Relaxed structures: Fe2RhCo

In Fe2RhCo, every Rh atom was replaced by Ag or Ir. Each began in the structure of Fe2RhCo, and the atoms and the lattice relaxed within its symmetry.

Fe2RhCo (Cmmm), spin-polarized, relaxed in PBEsol (GPAW) (doubtful):
{"group": "Cmmm", "cell": {"a": 5.772, "b": 11.62, "c": 2.89}, "sites": [["Co", "4j", 0, 0.1307, 0.5], ["Fe", "4e", 0.25, 0.25, 0], ["Fe", "4g", 0.2231, 0, 0], ["Rh", "4j", 0, 0.379, 0.5]]}

Fe2AgCo (Cmmm), held on the lattice of Fe2RhCo, spin-polarized, relaxed in PBEsol (GPAW) (doubtful):
{"group": "Cmmm", "cell": {"a": 5.772, "b": 11.624, "c": 2.889}, "sites": [["Ag", "4j", 0, 0.385, 0.5], ["Co", "4j", 0, 0.1402, 0.5], ["Fe", "4e", 0.25, 0.25, 0], ["Fe", "4g", 0.1949, 0, 0]]}
